Relaxed structures: TiIrSi2

Films of TiIrSi2 were cut with (001), (010) or (100) faces. Each has the bulk's composition, and bare surfaces. Indices refer to the conventional cell of the ordered crystal (P21/m). The in-plane lattice was held at the bulk's, and all atoms relaxed.

The (001) surface of TiIrSi2 (P21/m), 12.0 Å film, relaxed in PBEsol (VASP):
16
Lattice="3.9918 0 0 0 4.6431 0 0 0 24.7774" pbc="T T F"
Si 0.998 1.185 6.757
Ir 0.998 3.525 7.709
Ti 2.994 1.196 8.263
Si 2.994 3.451 8.978
Si 0.998 0.228 9.671
Ti 0.998 2.476 10.612
Ir 2.994 0.127 11.128
Si 2.994 2.456 12.275
Si 0.998 0.176 12.502
Ir 0.998 2.505 13.65
Ti 2.994 0.155 14.165
Si 2.994 2.403 15.107
Si 0.998 3.824 15.8
Ti 0.998 1.435 16.514
Ir 2.994 3.749 17.068
Si 2.994 1.446 18.021

The (100) surface of TiIrSi2 (P21/m), 9.2 Å film, relaxed in PBEsol (VASP):
16
Lattice="3.9918 0 0 0 6.1052 0 0 0 20.4782" pbc="T T F"
Ti 0.998 2.28 6.607
Si 2.994 4.041 6.846
Si 2.994 0.683 6.853
Ir 0.998 5.48 7.211
Si 0.998 3.655 8.69
Ir 2.994 2.239 8.91
Si 0.998 0.876 9.196
Ti 2.994 5.224 9.387
Ti 0.998 3.176 11.091
Si 2.994 1.419 11.282
Ir 0.998 0.056 11.569
Si 2.994 4.745 11.788
Ir 2.994 2.92 13.268
Si 0.998 1.612 13.625
Si 0.998 4.359 13.632
Ti 2.994 0.014 13.871
